Crystal record: WCr22C6 (Fm-3m)

The starting structure is Materials Project mp-1193310.

Method
VASP relaxed the atoms and the lattice in PBE, with PBE PAW potentials (C, Cr_pv, W_sv), a 520 eV cutoff, Gaussian smearing of 0.1 eV and 4×4×4 k-points along the computed cell's own vectors. The spins are collinear and spin–orbit coupling is left out, so no moment has an orbital part. An atom's moment is the part within a sphere round it, so the atoms' moments needn't add up to the cell's.

Computing times, on virtual CPUs of a shared server
Method | k-points | Work | Runs | Total CPU time
PBE (VASP) | 4×4×4 | 1 cell of 29 atoms, relaxed | 2 | 87 min
A total includes any relaxation, mostly from another method's geometry, and further runs for band edges, spin states, other properties or references, whose cells and meshes can differ.

The PBE formation energy is against the pure elements, each relaxed by the same method, and has no fitted corrections. In a test on known compounds, such values lay typically 0.05 eV per atom from measured enthalpies, and over 0.18 in one case of ten. It doesn't show whether the crystal is stable against other compounds.

Structure
The crystal is cubic (Fm-3m). Its 29-atom cell in extended XYZ format, in Å:
29
Lattice="0 5.2978 5.2978 5.2978 0 5.2978 5.2978 5.2978 0" pbc="T T T"
C 5.298 5.298 7.664
C 5.298 2.931 5.298
C 2.931 5.298 5.298
C 5.298 5.298 2.931
C 5.298 7.664 5.298
C 7.664 5.298 5.298
Cr 7.947 7.947 7.947
Cr 2.649 2.649 2.649
Cr 4.042 4.042 6.553
Cr 4.042 6.553 4.042
Cr 6.553 4.042 4.042
Cr 6.553 6.553 6.553
Cr 6.553 6.553 4.042
Cr 6.553 4.042 6.553
Cr 4.042 6.553 6.553
Cr 4.042 4.042 4.042
Cr 1.832 1.832 0
Cr 1.832 5.298 3.466
Cr 5.298 1.832 3.466
Cr 1.832 3.466 5.298
Cr 1.832 0 1.832
Cr 5.298 3.466 1.832
Cr 3.466 1.832 5.298
Cr 3.466 5.298 1.832
Cr 0 1.832 1.832
Cr 3.466 3.466 0
Cr 3.466 0 3.466
Cr 0 3.466 3.466
W 0 0 0

Spin moments in μB, in the same order of atoms:
PBE: 0.00 0.00 0.00 0.00 0.00 0.00 0.00 0.00 0.00 0.00 0.00 0.00 0.00 0.00 0.00 0.00 0.00 0.00 0.00 0.00 0.00 0.00 0.00 0.00 0.00 0.00 0.00 0.00 0.00

Results
Net spin moment of the 29-atom cell: PBE gives 0.00 μB
Formation energy: PBE gives −0.041 eV/atom
Volume: PBE gives 10.25 Å³ per atom

In PBE the state given has no atom with a moment of 0.1 μB or more, and no gap or one of under 0.1 eV. Its spins started with sizes of 3 μB on Cr. The crystal was relaxed from a start with parallel spins. No antiparallel start was tried, and one might keep its moments. The relaxation kept the symmetry of the atoms and their starting spins. Any distortions of under 0.02 Å were then averaged out.